Relaxed structures: SnGe5N8

Shear strain was applied to SnGe5N8 between [001] and [010]. The strain is the decrease of the right angle between them, in hundredths of a radian. Indices refer to the conventional cell of the ordered crystal (Pm). Only the atoms relaxed in the strained cells.

SnGe5N8 (Pm), +1.8% shear strain between [001] and [010], relaxed in PBEsol (VASP):
14
Lattice="-3.9451 -0.0355 -7.0752 0.0282 3.1365 0 8.1982 0.0738 0.0001" pbc="T T T"
N -1.2 1.537 -6.916
Ge -1.24 3.106 -5.937
Ge 1.768 0.026 -5.368
N 5.405 3.17 -5.018
N 2.58 1.587 -4.843
N 0.065 0.007 -4.688
Sn 4.514 1.609 -4.225
Ge -0.224 0.004 -2.864
N -1.122 1.577 -2.367
N 4.163 1.607 -2.249
N 1.485 0.015 -2.098
Ge 2.416 1.578 -1.66
Ge 5.633 1.633 -1.141
N 5.683 0.063 -0.153

SnGe5N8 (Pm), +3.6% shear strain between [001] and [010], relaxed in PBEsol (VASP):
14
Lattice="-3.9451 -0.071 -7.0752 0.0565 3.1365 0 8.1982 0.1475 0.0001" pbc="T T T"
N -1.189 1.503 -6.917
Ge -1.213 3.073 -5.938
Ge 1.767 0.052 -5.368
N 5.433 3.202 -5.018
N 2.592 1.607 -4.841
N 0.063 0.014 -4.689
Sn 4.528 1.648 -4.224
Ge -0.224 0.009 -2.864
N -1.107 1.586 -2.367
N 4.179 1.648 -2.248
N 1.486 0.029 -2.099
Ge 2.431 1.587 -1.661
Ge 5.649 1.7 -1.141
N 5.687 0.128 -0.152

SnGe5N8 (Pm), +5.4% shear strain between [001] and [010], relaxed in PBEsol (VASP):
14
Lattice="-3.9451 -0.1065 -7.0752 0.0847 3.1365 0 8.1982 0.2213 0.0001" pbc="T T T"
N -1.181 1.469 -6.918
Ge -1.188 3.039 -5.938
Ge 1.766 0.079 -5.367
N 5.461 3.234 -5.015
N 2.605 1.627 -4.838
N 0.061 0.022 -4.691
Sn 4.54 1.687 -4.223
Ge -0.223 0.014 -2.865
N -1.091 1.596 -2.367
N 4.195 1.689 -2.247
N 1.487 0.043 -2.102
Ge 2.446 1.595 -1.662
Ge 5.666 1.767 -1.141
N 5.693 0.193 -0.152
